Relaxed structures: GaAl5As6

A uniaxial stress strained GaAl5As6 along [100]. Positive strain is tensile. Indices refer to the conventional cell of the ordered crystal (Cm). On the hexagonal axes of the simpler crystal in which Al and Ga aren't told apart, [100] is of the type <10-12>. The atoms and the rest of the lattice relaxed, so that the only stress is the imposed one.

GaAl5As6 (Cm), -2% uniaxial strain along [100], relaxed in PBE (GPAW):
{"group": "Cm", "cell": {"a": 14.747, "b": 4.069, "c": 9.732, "beta": 105.76}, "sites": [["Al", "2a", 0.0553, 0.5, 0.1105], ["Al", "2a", 0.111, 0.5, 0.7211], ["Al", "2a", 0.2217, 0, 0.4435], ["Al", "2a", 0.2777, 0, 0.0554], ["Al", "2a", 0.4445, 0.5, 0.3883], ["As", "2a", 0.0977, 0, 0.5713], ["As", "2a", 0.1523, 0, 0.1808], ["As", "2a", 0.2634, 0.5, 0.9053], ["As", "2a", 0.3187, 0.5, 0.5128], ["As", "2a", 0.4311, 0, 0.238], ["As", "2a", 0.4866, 0, 0.848], ["Ga", "2a", 0.3881, 0.5, 0.777]]}

GaAl5As6 (Cm), -1% uniaxial strain along [100], relaxed in PBE (GPAW):
{"group": "Cm", "cell": {"a": 14.897, "b": 4.061, "c": 9.701, "beta": 105.76}, "sites": [["Al", "2a", 0.0553, 0.5, 0.1111], ["Al", "2a", 0.1109, 0.5, 0.7215], ["Al", "2a", 0.2218, 0, 0.4441], ["Al", "2a", 0.2777, 0, 0.0557], ["Al", "2a", 0.4444, 0.5, 0.3886], ["As", "2a", 0.0974, 0, 0.5703], ["As", "2a", 0.1525, 0, 0.1807], ["As", "2a", 0.2632, 0.5, 0.9045], ["As", "2a", 0.3189, 0.5, 0.5127], ["As", "2a", 0.4308, 0, 0.2371], ["As", "2a", 0.4868, 0, 0.848], ["Ga", "2a", 0.3882, 0.5, 0.7776]]}

GaAl5As6 (Cm), +1% uniaxial strain along [100], relaxed in PBE (GPAW):
{"group": "Cm", "cell": {"a": 15.198, "b": 4.047, "c": 9.638, "beta": 105.8}, "sites": [["Al", "2a", 0.0554, 0.5, 0.1122], ["Al", "2a", 0.1109, 0.5, 0.7224], ["Al", "2a", 0.2219, 0, 0.4451], ["Al", "2a", 0.2776, 0, 0.0566], ["Al", "2a", 0.4444, 0.5, 0.3894], ["As", "2a", 0.0971, 0, 0.5689], ["As", "2a", 0.1527, 0, 0.1803], ["As", "2a", 0.263, 0.5, 0.9031], ["As", "2a", 0.3191, 0.5, 0.5122], ["As", "2a", 0.4305, 0, 0.2356], ["As", "2a", 0.4869, 0, 0.8476], ["Ga", "2a", 0.3884, 0.5, 0.7786]]}

GaAl5As6 (Cm), +2% uniaxial strain along [100], relaxed in PBE (GPAW):
{"group": "Cm", "cell": {"a": 15.349, "b": 4.041, "c": 9.607, "beta": 105.84}, "sites": [["Al", "2a", 0.0554, 0.5, 0.1127], ["Al", "2a", 0.111, 0.5, 0.7229], ["Al", "2a", 0.2219, 0, 0.4456], ["Al", "2a", 0.2777, 0, 0.057], ["Al", "2a", 0.4444, 0.5, 0.3898], ["As", "2a", 0.097, 0, 0.5683], ["As", "2a", 0.1527, 0, 0.1799], ["As", "2a", 0.263, 0.5, 0.9026], ["As", "2a", 0.3191, 0.5, 0.5118], ["As", "2a", 0.4304, 0, 0.2351], ["As", "2a", 0.4869, 0, 0.8473], ["Ga", "2a", 0.3884, 0.5, 0.779]]}

GaAl5As6 (Cm), +2% uniaxial strain along [100], other dimensions held, relaxed in PBE (GPAW):
{"group": "Cm", "cell": {"a": 15.349, "b": 4.053, "c": 9.684, "beta": 106.07}, "sites": [["Al", "2a", 0.0553, 0.5, 0.1125], ["Al", "2a", 0.1109, 0.5, 0.7227], ["Al", "2a", 0.2218, 0, 0.4454], ["Al", "2a", 0.2775, 0, 0.0567], ["Al", "2a", 0.4443, 0.5, 0.3896], ["As", "2a", 0.0971, 0, 0.5685], ["As", "2a", 0.1528, 0, 0.1802], ["As", "2a", 0.2631, 0.5, 0.9028], ["As", "2a", 0.3192, 0.5, 0.5121], ["As", "2a", 0.4305, 0, 0.2353], ["As", "2a", 0.4871, 0, 0.8476], ["Ga", "2a", 0.3883, 0.5, 0.7788]]}
